Relaxed structures: BaCaCu2O4

Hydrostatic pressure was applied to BaCaCu2O4. The atoms and the lattice relaxed at each pressure.

BaCaCu2O4 (Amm2), at 2 GPa, relaxed in PBE (VASP):
{"group": "Amm2", "cell": {"a": 3.993, "b": 3.678, "c": 16.254}, "sites": [["Ba", "2a", 0, 0, 0.6687], ["Ca", "2b", 0.5, 0, 0.3346], ["Cu", "2a", 0, 0, 0.9369], ["Cu", "2b", 0.5, 0, 0.0608], ["O", "2a", 0, 0, 0.0511], ["O", "2a", 0, 0, 0.8237], ["O", "2b", 0.5, 0, 0.1841], ["O", "2b", 0.5, 0, 0.9401]]}

BaCaCu2O4 (Amm2), at 4 GPa, relaxed in PBE (VASP):
{"group": "Amm2", "cell": {"a": 3.97, "b": 3.625, "c": 16.224}, "sites": [["Ba", "2a", 0, 0, 0.331], ["Ca", "2b", 0.5, 0, 0.6657], ["Cu", "2a", 0, 0, 0.0632], ["Cu", "2b", 0.5, 0, 0.9392], ["O", "2a", 0, 0, 0.1763], ["O", "2a", 0, 0, 0.9491], ["O", "2b", 0.5, 0, 0.06], ["O", "2b", 0.5, 0, 0.8155]]}

BaCaCu2O4 (Amm2), at 8 GPa, relaxed in PBE (VASP):
{"group": "Amm2", "cell": {"a": 3.932, "b": 3.532, "c": 16.162}, "sites": [["Ba", "2a", 0, 0, 0.3306], ["Ca", "2b", 0.5, 0, 0.6662], ["Cu", "2a", 0, 0, 0.0634], ["Cu", "2b", 0.5, 0, 0.9391], ["O", "2a", 0, 0, 0.1765], ["O", "2a", 0, 0, 0.9495], ["O", "2b", 0.5, 0, 0.0601], ["O", "2b", 0.5, 0, 0.8146]]}
